Relaxed structures: PdAl

In PdAl, one Al atom in 16 was replaced by Ni or As. All runs used one cell of 32 atoms, in which the atoms and the lattice relaxed.

Ni substituting for Al in PdAl (P213), 1 in 16, relaxed in r2SCAN:
{"group": "R3", "cell": {"a": 13.701, "c": 8.452}, "sites": [["Al", "9b", 0.0002, 0.5007, 0.5947], ["Al", "9b", 0.0206, 0.3859, 0.1351], ["Al", "9b", 0.0207, 0.8851, 0.1356], ["Al", "9b", 0.0311, 0.8176, 0.4726], ["Al", "9b", 0.1897, 0.7168, 0.4635], ["Ni", "3a", 0, 0, 0.597], ["Pd", "3a", 0, 0, 0.9065], ["Pd", "9b", 0.0004, 0.4997, 0.899], ["Pd", "9b", 0.0479, 0.6995, 0.6996], ["Pd", "9b", 0.0493, 0.2019, 0.7027], ["Pd", "9b", 0.135, 0.0178, 0.3633], ["Pd", "9b", 0.1512, 0.4498, 0.6994]]}

Ni substituting for Al in PdAl (P213), 1 in 16, relaxed in PBEsol:
{"group": "R3", "cell": {"a": 13.66, "c": 8.425}, "sites": [["Al", "9b", 0.0001, 0.5007, 0.5945], ["Al", "9b", 0.0208, 0.8851, 0.1356], ["Al", "9b", 0.0208, 0.386, 0.1351], ["Al", "9b", 0.0309, 0.8178, 0.473], ["Al", "9b", 0.1902, 0.7168, 0.4631], ["Ni", "3a", 0, 0, 0.5972], ["Pd", "3a", 0, 0, 0.9064], ["Pd", "9b", 0.0005, 0.4999, 0.8987], ["Pd", "9b", 0.0476, 0.6995, 0.6997], ["Pd", "9b", 0.0493, 0.2024, 0.7027], ["Pd", "9b", 0.1347, 0.0175, 0.3636], ["Pd", "9b", 0.1514, 0.4499, 0.6995]]}

Ni substituting for Al in PdAl (P213), 1 in 16, relaxed in HSE06:
{"group": "R3", "cell": {"a": 13.683, "c": 8.472}, "sites": [["Al", "9b", 0.0006, 0.5013, 0.5942], ["Al", "9b", 0.021, 0.3864, 0.1356], ["Al", "9b", 0.0214, 0.885, 0.136], ["Al", "9b", 0.0308, 0.8181, 0.4734], ["Al", "9b", 0.1908, 0.717, 0.4634], ["Ni", "3a", 0, 0, 0.5949], ["Pd", "3a", 0, 0, 0.908], ["Pd", "9b", 0.0473, 0.6999, 0.7001], ["Pd", "9b", 0.0493, 0.2024, 0.7036], ["Pd", "9b", 0.1357, 0.0177, 0.3615], ["Pd", "9b", 0.1516, 0.4496, 0.6996], ["Pd", "9b", 0.166, 0.3333, 0.2315]]}

As substituting for Al in PdAl (P213), 1 in 16, relaxed in r2SCAN:
{"group": "R3", "cell": {"a": 13.789, "c": 8.44}, "sites": [["Al", "9b", 0.0006, 0.5006, 0.595], ["Al", "9b", 0.02, 0.3856, 0.1348], ["Al", "9b", 0.0206, 0.8845, 0.1326], ["Al", "9b", 0.0318, 0.8104, 0.4656], ["Al", "9b", 0.1855, 0.72, 0.4727], ["As", "3a", 0, 0, 0.5932], ["Pd", "3a", 0, 0, 0.899], ["Pd", "9b", 0.0494, 0.201, 0.7013], ["Pd", "9b", 0.0501, 0.7024, 0.7018], ["Pd", "9b", 0.1328, 0.015, 0.3658], ["Pd", "9b", 0.1505, 0.4501, 0.7019], ["Pd", "9b", 0.1671, 0.8326, 0.2312]]}

As substituting for Al in PdAl (P213), 1 in 16, relaxed in PBEsol:
{"group": "R3", "cell": {"a": 13.746, "c": 8.413}, "sites": [["Al", "9b", 0.0005, 0.5006, 0.0947], ["Al", "9b", 0.0201, 0.3855, 0.6349], ["Al", "9b", 0.0207, 0.8846, 0.6331], ["Al", "9b", 0.0316, 0.8105, 0.9662], ["Al", "9b", 0.1858, 0.7198, 0.9719], ["As", "3a", 0, 0, 0.0933], ["Pd", "3a", 0, 0, 0.3991], ["Pd", "9b", 0.0493, 0.2011, 0.2011], ["Pd", "9b", 0.05, 0.7023, 0.2017], ["Pd", "9b", 0.1326, 0.0149, 0.8662], ["Pd", "9b", 0.1507, 0.4502, 0.2017], ["Pd", "9b", 0.1671, 0.8328, 0.731]]}

As substituting for Al in PdAl (P213), 1 in 16, relaxed in HSE06:
{"group": "R3", "cell": {"a": 13.787, "c": 8.43}, "sites": [["Al", "9b", 0.0005, 0.5005, 0.094], ["Al", "9b", 0.0206, 0.3859, 0.6349], ["Al", "9b", 0.0212, 0.8848, 0.6325], ["Al", "9b", 0.0311, 0.8099, 0.9665], ["Al", "9b", 0.1861, 0.7202, 0.9723], ["As", "3a", 0, 0, 0.0928], ["Pd", "3a", 0, 0, 0.3975], ["Pd", "9b", 0.0487, 0.2012, 0.2016], ["Pd", "9b", 0.0497, 0.7027, 0.2021], ["Pd", "9b", 0.1319, 0.0139, 0.8669], ["Pd", "9b", 0.1513, 0.4505, 0.2023], ["Pd", "9b", 0.1669, 0.8328, 0.7302]]}
